Relaxed structures: ScInW2O8

One point defect at a time was put into ScInW2O8: O vacancy (1-fold site); W vacancy. The perfect cell has 36 atoms. Its lattice was held, and the atoms relaxed.

A neutral O vacancy (1-fold site) in ScInW2O8 (P-3m1), 36-atom cell, relaxed in HSE06:
{"group": "R3", "cell": {"a": 10.12, "c": 22.716}, "sites": [["In", "9b", 0.0004, 0.6711, 0.8397], ["O", "3a", 0, 0, 0.1772], ["O", "3a", 0, 0, 0.8442], ["O", "9b", 0.0006, 0.826, 0.6086], ["O", "9b", 0.0016, 0.5002, 0.0528], ["O", "9b", 0.0038, 0.8343, 0.9444], ["O", "9b", 0.0048, 0.335, 0.4885], ["O", "9b", 0.1664, 0.8329, 0.7203], ["O", "9b", 0.1665, 0.833, 0.0551], ["O", "9b", 0.1681, 0.6712, 0.9443], ["Sc", "9b", 0.002, 0.6686, 0.0008], ["W", "3a", 0, 0, 0.2532], ["W", "3a", 0, 0, 0.6012], ["W", "3a", 0, 0, 0.9201], ["W", "9b", 0.0001, 0.3326, 0.7457]]}

A neutral O vacancy (1-fold site) in ScInW2O8 (P-3m1), 36-atom cell, relaxed in PBEsol:
{"group": "R3", "cell": {"a": 10.089, "c": 21.792}, "sites": [["In", "9b", 0.0052, 0.6568, 0.1698], ["O", "3a", 0, 0, 0.5038], ["O", "3a", 0, 0, 0.8358], ["O", "9b", 0.0017, 0.5021, 0.7232], ["O", "9b", 0.0043, 0.3436, 0.1626], ["O", "9b", 0.0061, 0.8343, 0.6093], ["O", "9b", 0.1596, 0.6691, 0.9394], ["O", "9b", 0.1647, 0.8296, 0.7255], ["O", "9b", 0.167, 0.8325, 0.3873], ["O", "9b", 0.1675, 0.6717, 0.6085], ["Sc", "9b", 0.0028, 0.6678, 0.6673], ["W", "3a", 0, 0, 0.2643], ["W", "3a", 0, 0, 0.5837], ["W", "3a", 0, 0, 0.9156], ["W", "9b", 0.0001, 0.3342, 0.0828]]}

A neutral O vacancy (1-fold site) in ScInW2O8 (P-3m1), 36-atom cell, relaxed in r2SCAN:
{"group": "R3", "cell": {"a": 10.108, "c": 21.955}, "sites": [["In", "9b", 0.0023, 0.6727, 0.8391], ["O", "3a", 0, 0, 0.1703], ["O", "3a", 0, 0, 0.8377], ["O", "9b", 0.0008, 0.3287, 0.8281], ["O", "9b", 0.0011, 0.5007, 0.0552], ["O", "9b", 0.0051, 0.8342, 0.9421], ["O", "9b", 0.1585, 0.6671, 0.273], ["O", "9b", 0.1664, 0.8316, 0.0576], ["O", "9b", 0.1667, 0.8322, 0.7212], ["O", "9b", 0.1674, 0.6711, 0.9417], ["Sc", "9b", 0.0027, 0.6687, 0.0009], ["W", "3a", 0, 0, 0.2493], ["W", "3a", 0, 0, 0.5992], ["W", "3a", 0, 0, 0.9167], ["W", "9b", 0.0006, 0.3347, 0.4155]]}

A neutral W vacancy in ScInW2O8 (P-3m1), 36-atom cell, relaxed in HSE06:
{"group": "R3", "cell": {"a": 10.12, "c": 22.716}, "sites": [["In", "9b", 0.1758, 0.4769, 0.2202], ["O", "3a", 0, 0, 0.1762], ["O", "3a", 0, 0, 0.5043], ["O", "3a", 0, 0, 0.8439], ["O", "9b", 0.0237, 0.3455, 0.156], ["O", "9b", 0.0319, 0.8318, 0.5976], ["O", "9b", 0.037, 0.8546, 0.9452], ["O", "9b", 0.0589, 0.8672, 0.2753], ["O", "9b", 0.1676, 0.3486, 0.7166], ["O", "9b", 0.1711, 0.3584, 0.0448], ["O", "9b", 0.1738, 0.3529, 0.3829], ["Sc", "9b", 0.0017, 0.6637, 0.3257], ["W", "3a", 0, 0, 0.2513], ["W", "3a", 0, 0, 0.9193], ["W", "9b", 0.0005, 0.3299, 0.4096]]}

A neutral W vacancy in ScInW2O8 (P-3m1), 36-atom cell, relaxed in PBEsol:
{"group": "R3", "cell": {"a": 10.089, "c": 21.792}, "sites": [["In", "9b", 0.181, 0.4708, 0.8899], ["O", "3a", 0, 0, 0.171], ["O", "3a", 0, 0, 0.5034], ["O", "3a", 0, 0, 0.8345], ["O", "9b", 0.0143, 0.3389, 0.8276], ["O", "9b", 0.0437, 0.8357, 0.2668], ["O", "9b", 0.0501, 0.8621, 0.6098], ["O", "9b", 0.0669, 0.8704, 0.9375], ["O", "9b", 0.1746, 0.3566, 0.3836], ["O", "9b", 0.1747, 0.3657, 0.7134], ["O", "9b", 0.1784, 0.3599, 0.0494], ["Sc", "9b", 0.0049, 0.6674, 0.3261], ["W", "3a", 0, 0, 0.5827], ["W", "3a", 0, 0, 0.9132], ["W", "9b", 0.0003, 0.3359, 0.7443]]}

A neutral W vacancy in ScInW2O8 (P-3m1), 36-atom cell, relaxed in r2SCAN:
{"group": "R3", "cell": {"a": 10.108, "c": 21.955}, "sites": [["In", "9b", 0.1806, 0.4705, 0.2235], ["O", "3a", 0, 0, 0.1684], ["O", "3a", 0, 0, 0.5057], ["O", "3a", 0, 0, 0.8377], ["O", "9b", 0.0167, 0.3415, 0.1599], ["O", "9b", 0.0436, 0.8362, 0.6002], ["O", "9b", 0.0511, 0.8635, 0.9433], ["O", "9b", 0.0677, 0.8716, 0.2705], ["O", "9b", 0.1741, 0.3586, 0.7171], ["O", "9b", 0.1756, 0.3676, 0.0467], ["O", "9b", 0.1781, 0.3609, 0.3825], ["Sc", "9b", 0.0057, 0.6684, 0.6596], ["W", "3a", 0, 0, 0.2464], ["W", "3a", 0, 0, 0.9162], ["W", "9b", 0.0014, 0.3366, 0.0774]]}
